Computed properties of HgCu2SbSe2S2 (Fmm2)

This crystal was derived from AuCu2SbS4 (I-42m) by replacing Au by Hg, then making a 1 + 1 superlattice of S and Se (110) planes (on the ordered crystal's own axes).

How was it computed?
Structure relaxed by r2SCAN in the program VASP. Also run on that structure: the hybrid HSE06 (VASP). Relaxed separately: PBEsol (VASP).

Computing times, on virtual CPUs of a shared Intel Xeon server
Method | k-points | One run
r2SCAN (VASP) | 7×7×7 | not given
PBEsol (VASP) | 7×7×7 | not given
MS2 (GPAW) | 7×7×7 | 6.6 min on 8 CPUs
MN12-L (VASP) | 7×7×7 | not given
HSE06 (VASP) | 6×6×6 | not given
One run is the wall time to compute the 8-atom cell from scratch, at fixed geometry with those k-points, plus any analysis of its bands, orbitals and charges, which differs between methods. HSE06 (VASP) takes its exact exchange from every second k-point along each axis.

The formation energy's elemental references include the S8 molecule. Optical values are for the mean permittivity over polarisations, from direct transitions, broadened by 0.1 eV or more, and lack excitons, local fields and phonons. They have a k-mesh of their own (10×10×10), which can leave them a few per cent off. Free electrons have Gaussian fillings of 0.2 eV here, and an assumed damping of 0.1 eV. In tests on known metals, the reflectance of orange or red light was typically 5 points off, but up to 30 in coloured ones such as copper and gold. In tests on known crystals, the index and extinction at 193 nm were typically 0.1 off, and at times 0.6. HSE06 tends to make a metal's bands too wide and its moments too large, so a GGA is often nearer to measurement. The density of states is a broadened average over interpolated bands, and can be 20% or more from the value at the Fermi level itself. A review of the runs doubts the density of states, as the average over energy may be far from the value at the Fermi level itself, and can even change the other way.

Where are the atoms?
{"space_group": "Fmm2 (No. 42)", "abc_angstrom": [8.038, 8.257, 11.405], "angles": [90, 90, 90], "sites": [["Se", "8d", 0.2476, 0, 0.3547], ["S", "8c", 0, 0.2491, 0.1462], ["Cu", "8b", 0.25, 0.25, 0.2409], ["Sb", "4a", 0, 0, 0.5086], ["Hg", "4a", 0, 0, 0.0079]]}

What does the calculation predict?
Property | Method and value
Formation energy (eV/atom) | r2SCAN gives −0.202, PBEsol gives −0.154
Volume per atom (Å³) | r2SCAN gives 23.66, PBEsol gives 23.09
Reflectance at 589 nm (%) | r2SCAN gives 34.4, PBEsol gives 37.4
Refractive index at 589 nm | r2SCAN gives 3.22, PBEsol gives 3.27
Extinction coefficient at 193 nm | r2SCAN gives 1.84, PBEsol gives 1.97
Density of states within 0.4 eV of E_F (states/eV per atom) | r2SCAN gives 0.32, HSE06 gives 0.26, PBEsol gives 0.33

It has no band gap in r2SCAN, and the states at the Fermi level are mainly S p, Cu d and Se p. It has none in HSE06 either.

What is known of its stability?
At 0 K, the machine-learned potential PET-MAD-S 1.6 finds almost no stiffness against one strain.